Relaxed structures: BiSb3S2Te4

In BiSb3S2Te4, every Sb atom was replaced by P, Sc or As. Each began in the structure of BiSb3S2Te4, and the atoms and the lattice relaxed within its symmetry.

BiSb3S2Te4 (R3m), relaxed in r2SCAN+D3(BJ) (our DFT code):
{"group": "R3m", "cell": {"a": 4.186, "c": 59.296}, "sites": [["Bi", "3a", 0, 0, 0.7974], ["S", "3a", 0, 0, 0.1079], ["S", "3a", 0, 0, 0.6093], ["Sb", "3a", 0, 0, 0.201], ["Sb", "3a", 0, 0, 0.2973], ["Sb", "3a", 0, 0, 0.699], ["Te", "3a", 0, 0, 0.3949], ["Te", "3a", 0, 0, 0.4993], ["Te", "3a", 0, 0, 0.8966], ["Te", "3a", 0, 0, 0.9973]]}

BiSb3S2Te4 (R3m), relaxed in rVV10 (our DFT code):
{"group": "R3m", "cell": {"a": 4.287, "c": 58.798}, "sites": [["Bi", "3a", 0, 0, 0.7965], ["S", "3a", 0, 0, 0.1062], ["S", "3a", 0, 0, 0.6075], ["Sb", "3a", 0, 0, 0.2021], ["Sb", "3a", 0, 0, 0.2964], ["Sb", "3a", 0, 0, 0.7004], ["Te", "3a", 0, 0, 0.3967], ["Te", "3a", 0, 0, 0.4988], ["Te", "3a", 0, 0, 0.8983], ["Te", "3a", 0, 0, 0.997]]}

BiSb3S2Te4 (R3m), relaxed in LDA (VASP):
{"group": "R3m", "cell": {"a": 4.158, "c": 56.697}, "sites": [["Bi", "3a", 0, 0, 0.7964], ["S", "3a", 0, 0, 0.1052], ["S", "3a", 0, 0, 0.6066], ["Sb", "3a", 0, 0, 0.2023], ["Sb", "3a", 0, 0, 0.2962], ["Sb", "3a", 0, 0, 0.7003], ["Te", "3a", 0, 0, 0.3975], ["Te", "3a", 0, 0, 0.4991], ["Te", "3a", 0, 0, 0.8994], ["Te", "3a", 0, 0, 0.9969]]}

BiSb3S2Te4 (R3m), relaxed in r2SCAN+D3(BJ)-ATM (our DFT code):
{"group": "R3m", "cell": {"a": 4.191, "c": 59.571}, "sites": [["Bi", "3a", 0, 0, 0.2025], ["S", "3a", 0, 0, 0.3905], ["S", "3a", 0, 0, 0.8918], ["Sb", "3a", 0, 0, 0.3011], ["Sb", "3a", 0, 0, 0.7026], ["Sb", "3a", 0, 0, 0.7992], ["Te", "3a", 0, 0, 0.0027], ["Te", "3a", 0, 0, 0.1036], ["Te", "3a", 0, 0, 0.5007], ["Te", "3a", 0, 0, 0.6054]]}

BiSb3S2Te4 (R3m), relaxed in HSE06+D3(BJ) (our DFT code):
{"group": "R3m", "cell": {"a": 4.119, "c": 57.21}, "sites": [["Bi", "3a", 0, 0, 0.7968], ["S", "3a", 0, 0, 0.1061], ["S", "3a", 0, 0, 0.6076], ["Sb", "3a", 0, 0, 0.2019], ["Sb", "3a", 0, 0, 0.2966], ["Sb", "3a", 0, 0, 0.6999], ["Te", "3a", 0, 0, 0.3965], ["Te", "3a", 0, 0, 0.4992], ["Te", "3a", 0, 0, 0.8983], ["Te", "3a", 0, 0, 0.9971]]}

BiP3S2Te4 (R3m), unstable to distortion according to a learned potential, relaxed in rVV10 (our DFT code):
{"group": "R3m", "cell": {"a": 4.022, "c": 55.365}, "sites": [["Bi", "3a", 0, 0, 0.202], ["P", "3a", 0, 0, 0.303], ["P", "3a", 0, 0, 0.7024], ["P", "3a", 0, 0, 0.7934], ["S", "3a", 0, 0, 0.3913], ["S", "3a", 0, 0, 0.8976], ["Te", "3a", 0, 0, 0.0057], ["Te", "3a", 0, 0, 0.0998], ["Te", "3a", 0, 0, 0.4959], ["Te", "3a", 0, 0, 0.6089]]}

BiP3S2Te4 (R3m), unstable to distortion according to a learned potential, relaxed in r2SCAN+D3(BJ)-ATM (our DFT code):
{"group": "R3m", "cell": {"a": 3.899, "c": 56.874}, "sites": [["Bi", "3a", 0, 0, 0.2007], ["P", "3a", 0, 0, 0.3058], ["P", "3a", 0, 0, 0.7012], ["P", "3a", 0, 0, 0.796], ["S", "3a", 0, 0, 0.3877], ["S", "3a", 0, 0, 0.8945], ["Te", "3a", 0, 0, 0.0047], ["Te", "3a", 0, 0, 0.103], ["Te", "3a", 0, 0, 0.4946], ["Te", "3a", 0, 0, 0.6117]]}

BiP3S2Te4 (R3m), unstable to distortion according to a learned potential, relaxed in HSE06+D3(BJ) (our DFT code):
{"group": "R3m", "cell": {"a": 3.825, "c": 54.436}, "sites": [["Bi", "3a", 0, 0, 0.2014], ["P", "3a", 0, 0, 0.3049], ["P", "3a", 0, 0, 0.702], ["P", "3a", 0, 0, 0.7947], ["S", "3a", 0, 0, 0.3894], ["S", "3a", 0, 0, 0.897], ["Te", "3a", 0, 0, 0.0052], ["Te", "3a", 0, 0, 0.1009], ["Te", "3a", 0, 0, 0.4943], ["Te", "3a", 0, 0, 0.6102]]}

BiP3S2Te4 (R3m), unstable to distortion according to a learned potential, relaxed in LDA (CP2K):
{"group": "R3m", "cell": {"a": 3.901, "c": 53.741}, "sites": [["Bi", "3a", 0, 0, 0.2019], ["P", "3a", 0, 0, 0.3043], ["P", "3a", 0, 0, 0.7027], ["P", "3a", 0, 0, 0.7939], ["S", "3a", 0, 0, 0.3908], ["S", "3a", 0, 0, 0.8981], ["Te", "3a", 0, 0, 0.0053], ["Te", "3a", 0, 0, 0.0993], ["Te", "3a", 0, 0, 0.4947], ["Te", "3a", 0, 0, 0.6089]]}

BiSc3S2Te4 (R3m), relaxed in rVV10 (our DFT code):
{"group": "R3m", "cell": {"a": 4.117, "c": 59.117}, "sites": [["Bi", "3a", 0, 0, 0.7972], ["S", "3a", 0, 0, 0.1068], ["S", "3a", 0, 0, 0.6145], ["Sc", "3a", 0, 0, 0.2014], ["Sc", "3a", 0, 0, 0.2971], ["Sc", "3a", 0, 0, 0.6973], ["Te", "3a", 0, 0, 0.3906], ["Te", "3a", 0, 0, 0.5026], ["Te", "3a", 0, 0, 0.8946], ["Te", "3a", 0, 0, 0.9979]]}

BiSc3S2Te4 (R3m), relaxed in r2SCAN+D3(BJ)-ATM (our DFT code):
{"group": "R3m", "cell": {"a": 4.071, "c": 59.293}, "sites": [["Bi", "3a", 0, 0, 0.798], ["S", "3a", 0, 0, 0.1083], ["S", "3a", 0, 0, 0.615], ["Sc", "3a", 0, 0, 0.2007], ["Sc", "3a", 0, 0, 0.2978], ["Sc", "3a", 0, 0, 0.6968], ["Te", "3a", 0, 0, 0.3898], ["Te", "3a", 0, 0, 0.5022], ["Te", "3a", 0, 0, 0.8936], ["Te", "3a", 0, 0, 0.9979]]}

BiSc3S2Te4 (R3m), relaxed in HSE06+D3(BJ) (our DFT code):
{"group": "R3m", "cell": {"a": 4.004, "c": 57.235}, "sites": [["Bi", "3a", 0, 0, 0.2028], ["S", "3a", 0, 0, 0.3864], ["S", "3a", 0, 0, 0.8934], ["Sc", "3a", 0, 0, 0.3026], ["Sc", "3a", 0, 0, 0.703], ["Sc", "3a", 0, 0, 0.7987], ["Te", "3a", 0, 0, 0.0021], ["Te", "3a", 0, 0, 0.1047], ["Te", "3a", 0, 0, 0.4978], ["Te", "3a", 0, 0, 0.6085]]}

BiSc3S2Te4 (R3m), relaxed in LDA (CP2K):
{"group": "R3m", "cell": {"a": 3.999, "c": 57.467}, "sites": [["Bi", "3a", 0, 0, 0.7971], ["S", "3a", 0, 0, 0.1058], ["S", "3a", 0, 0, 0.6143], ["Sc", "3a", 0, 0, 0.2012], ["Sc", "3a", 0, 0, 0.2976], ["Sc", "3a", 0, 0, 0.6973], ["Te", "3a", 0, 0, 0.3912], ["Te", "3a", 0, 0, 0.5025], ["Te", "3a", 0, 0, 0.8949], ["Te", "3a", 0, 0, 0.9981]]}

BiAs3S2Te4 (R3m), unstable to distortion according to a learned potential, relaxed in rVV10 (our DFT code):
{"group": "R3m", "cell": {"a": 4.122, "c": 56.543}, "sites": [["As", "3a", 0, 0, 0.205], ["As", "3a", 0, 0, 0.297], ["As", "3a", 0, 0, 0.6984], ["Bi", "3a", 0, 0, 0.7975], ["S", "3a", 0, 0, 0.1039], ["S", "3a", 0, 0, 0.6081], ["Te", "3a", 0, 0, 0.3933], ["Te", "3a", 0, 0, 0.5021], ["Te", "3a", 0, 0, 0.8995], ["Te", "3a", 0, 0, 0.9953]]}

BiAs3S2Te4 (R3m), unstable to distortion according to a learned potential, relaxed in LDA (VASP):
{"group": "R3m", "cell": {"a": 3.99, "c": 54.435}, "sites": [["As", "3a", 0, 0, 0.3022], ["As", "3a", 0, 0, 0.7032], ["As", "3a", 0, 0, 0.7947], ["Bi", "3a", 0, 0, 0.2025], ["S", "3a", 0, 0, 0.3925], ["S", "3a", 0, 0, 0.8973], ["Te", "3a", 0, 0, 0.0048], ["Te", "3a", 0, 0, 0.0993], ["Te", "3a", 0, 0, 0.4971], ["Te", "3a", 0, 0, 0.6064]]}

BiAs3S2Te4 (R3m), unstable to distortion according to a learned potential, relaxed in r2SCAN+D3(BJ)-ATM (our DFT code):
{"group": "R3m", "cell": {"a": 4.011, "c": 57.416}, "sites": [["As", "3a", 0, 0, 0.2033], ["As", "3a", 0, 0, 0.298], ["As", "3a", 0, 0, 0.6964], ["Bi", "3a", 0, 0, 0.7986], ["S", "3a", 0, 0, 0.1062], ["S", "3a", 0, 0, 0.6105], ["Te", "3a", 0, 0, 0.3909], ["Te", "3a", 0, 0, 0.503], ["Te", "3a", 0, 0, 0.8973], ["Te", "3a", 0, 0, 0.9959]]}

BiAs3S2Te4 (R3m), unstable to distortion according to a learned potential, relaxed in HSE06+D3(BJ) (our DFT code):
{"group": "R3m", "cell": {"a": 3.946, "c": 55.091}, "sites": [["As", "3a", 0, 0, 0.3026], ["As", "3a", 0, 0, 0.7028], ["As", "3a", 0, 0, 0.7955], ["Bi", "3a", 0, 0, 0.2021], ["S", "3a", 0, 0, 0.3912], ["S", "3a", 0, 0, 0.8961], ["Te", "3a", 0, 0, 0.0045], ["Te", "3a", 0, 0, 0.1008], ["Te", "3a", 0, 0, 0.497], ["Te", "3a", 0, 0, 0.6074]]}

BiAs3S2Te4 (R3m), held on the lattice of BiSb3S2Te4, relaxed in r2SCAN+D3(BJ) (our DFT code):
{"group": "R3m", "cell": {"a": 4.186, "c": 59.291}, "sites": [["As", "3a", 0, 0, 0.2023], ["As", "3a", 0, 0, 0.2983], ["As", "3a", 0, 0, 0.6938], ["Bi", "3a", 0, 0, 0.801], ["S", "3a", 0, 0, 0.1111], ["S", "3a", 0, 0, 0.6129], ["Te", "3a", 0, 0, 0.3867], ["Te", "3a", 0, 0, 0.504], ["Te", "3a", 0, 0, 0.8947], ["Te", "3a", 0, 0, 0.9952]]}

BiAs3S2Te4 (R3m), held on the lattice of BiSb3S2Te4, relaxed in rVV10 (our DFT code):
{"group": "R3m", "cell": {"a": 4.287, "c": 58.797}, "sites": [["As", "3a", 0, 0, 0.2036], ["As", "3a", 0, 0, 0.2973], ["As", "3a", 0, 0, 0.6961], ["Bi", "3a", 0, 0, 0.7993], ["S", "3a", 0, 0, 0.1086], ["S", "3a", 0, 0, 0.6108], ["Te", "3a", 0, 0, 0.3895], ["Te", "3a", 0, 0, 0.5031], ["Te", "3a", 0, 0, 0.8967], ["Te", "3a", 0, 0, 0.9952]]}

BiAs3S2Te4 (R3m), held on the lattice of BiSb3S2Te4, relaxed in r2SCAN+D3(BJ)-ATM (our DFT code):
{"group": "R3m", "cell": {"a": 4.191, "c": 59.572}, "sites": [["As", "3a", 0, 0, 0.3065], ["As", "3a", 0, 0, 0.7015], ["As", "3a", 0, 0, 0.7978], ["Bi", "3a", 0, 0, 0.1988], ["S", "3a", 0, 0, 0.3868], ["S", "3a", 0, 0, 0.8885], ["Te", "3a", 0, 0, 0.0049], ["Te", "3a", 0, 0, 0.1056], ["Te", "3a", 0, 0, 0.496], ["Te", "3a", 0, 0, 0.6137]]}

BiAs3S2Te4 (R3m), held on the lattice of BiSb3S2Te4, relaxed in HSE06+D3(BJ) (our DFT code):
{"group": "R3m", "cell": {"a": 4.118, "c": 57.214}, "sites": [["As", "3a", 0, 0, 0.2027], ["As", "3a", 0, 0, 0.2982], ["As", "3a", 0, 0, 0.6952], ["Bi", "3a", 0, 0, 0.7996], ["S", "3a", 0, 0, 0.1085], ["S", "3a", 0, 0, 0.6121], ["Te", "3a", 0, 0, 0.3889], ["Te", "3a", 0, 0, 0.5035], ["Te", "3a", 0, 0, 0.8958], ["Te", "3a", 0, 0, 0.9956]]}

BiAs3S2Te4 (R3m), held on the lattice of BiSb3S2Te4, relaxed in LDA (CP2K):
{"group": "R3m", "cell": {"a": 4.176, "c": 56.613}, "sites": [["As", "3a", 0, 0, 0.2051], ["As", "3a", 0, 0, 0.2962], ["As", "3a", 0, 0, 0.694], ["Bi", "3a", 0, 0, 0.8007], ["S", "3a", 0, 0, 0.1092], ["S", "3a", 0, 0, 0.6091], ["Te", "3a", 0, 0, 0.3881], ["Te", "3a", 0, 0, 0.5051], ["Te", "3a", 0, 0, 0.8988], ["Te", "3a", 0, 0, 0.9938]]}
